Relaxed structures: LuGa3

Films of LuGa3 with (111) faces were cut to different thicknesses. Each has the bulk's composition, and bare surfaces. The in-plane lattice was held at the bulk's, and all atoms relaxed.

The (111) surface of LuGa3 (Pm-3m), 4.9 Å film, relaxed in PBE (GPAW):
8
Lattice="5.969 0 0 -2.9845 5.1693 0 0 0 15.4384" pbc="T T F"
Ga 0 1.545 6.407
Ga -1.646 4.397 6.407
Ga 1.646 4.397 6.407
Lu 2.985 1.723 6.892
Lu 0 3.446 8.546
Ga 1.338 0.773 9.032
Ga 4.631 0.773 9.032
Ga 2.985 3.624 9.032

The (111) surface of LuGa3 (Pm-3m), 7.3 Å film, relaxed in PBE (GPAW):
12
Lattice="5.969 0 0 -2.9845 5.1693 0 0 0 17.8768" pbc="T T F"
Ga 0 1.644 6.381
Ga -1.561 4.347 6.381
Ga 1.561 4.347 6.381
Lu 2.985 1.723 6.554
Ga 1.492 0.862 8.938
Ga 4.477 0.862 8.938
Lu 0 3.446 8.938
Ga 2.985 3.446 8.938
Lu 0 0 11.323
Ga 2.985 0.079 11.496
Ga 1.561 2.545 11.496
Ga 4.408 2.545 11.496

The (111) surface of LuGa3 (Pm-3m), 9.8 Å film, relaxed in PBE (GPAW):
16
Lattice="5.969 0 0 -2.9845 5.1693 0 0 0 20.3152" pbc="T T F"
Ga 0 1.661 6.345
Ga -1.546 4.339 6.345
Ga 1.546 4.339 6.345
Lu 2.985 1.723 6.566
Ga 1.463 0.845 8.907
Ga 4.506 0.845 8.907
Ga 2.985 3.48 8.907
Lu 0 3.446 8.95
Lu 0 0 11.365
Ga -1.463 2.602 11.408
Ga 1.463 2.602 11.408
Ga 0 5.136 11.408
Lu 2.985 1.723 13.75
Ga 0 1.785 13.97
Ga -1.439 4.277 13.97
Ga 1.439 4.277 13.97

The (111) surface of LuGa3 (Pm-3m), 12.2 Å film, relaxed in PBE (GPAW):
20
Lattice="5.969 0 0 -2.9845 5.1693 0 0 0 22.7536" pbc="T T F"
Ga 0 1.636 6.357
Ga -1.567 4.351 6.357
Ga 1.567 4.351 6.357
Lu 2.985 1.723 6.594
Ga 1.449 0.836 8.899
Ga 4.52 0.836 8.899
Lu 0 3.446 8.932
Ga 2.985 3.496 8.899
Lu 0 0 11.377
Ga 2.985 0 11.377
Ga -1.492 2.585 11.377
Ga 1.492 2.585 11.377
Lu 2.985 1.723 13.822
Ga 0 1.673 13.855
Ga -1.536 4.333 13.855
Ga 1.536 4.333 13.855
Lu 0 3.446 16.16
Ga 1.417 0.818 16.396
Ga 4.552 0.818 16.396
Ga 2.985 3.533 16.396
